Orthorhombic Sn3C2Ge from first principles

This crystal was modelled from Si3C2Ge (Cmc21; itself made from SiC by substitution) by replacing Si by Sn.

Method
PBEsol: plane-wave DFT (VASP), gave the structure

Computing times, on virtual CPUs of a shared server
Method | k-points | One run
PBEsol (VASP) | 9×6×9 | 2.9 min on 8 CPUs
TPSS (VASP) | 9×6×9 | 4.8 min on 6 CPUs
One run is the wall time to compute the 12-atom cell from scratch, at fixed geometry with those k-points, plus any analysis of its bands, orbitals and charges, which differs between methods.

A machine-learned potential finds that this structure, once disturbed, distorts and gains at least 30 meV per atom. The density of states is a broadened average over interpolated bands, and can be 20% or more from the value at the Fermi level itself. The formation energy's elemental references include diamond-cubic C.

Properties
Property | PBEsol
Formation energy (eV/atom) | 0.697
Volume per atom (Å³) | 19.20
Density of states within 0.4 eV of E_F (states/eV per atom) | 0.28

It has no band gap in PBEsol. The machine-learned potential PET-OMAD-S has no result, as it relaxes the crystal to another structure.

Stability
In PBEsol it is unstable against its elements.

Structure
The crystal is orthorhombic (Cmc21). Its primitive cell in POSCAR format:
Sn3C2Ge
1.0
3.4911 0 0
0 0 5.7851
1.7456 -11.4094 0
C Sn Ge
4 6 2
Direct
0.0943 0.3805 0.8115
0.5413 0.8804 0.9174
0.4587 0.3804 0.0826
0.9057 0.8805 0.1885
0.0874 0.0051 0.8251
0.5487 0.5071 0.9026
0.8083 0.937 0.3834
0.1917 0.437 0.6166
0.4513 0.0071 0.0974
0.9126 0.5051 0.1749
0.7972 0.4148 0.4057
0.2028 0.9148 0.5943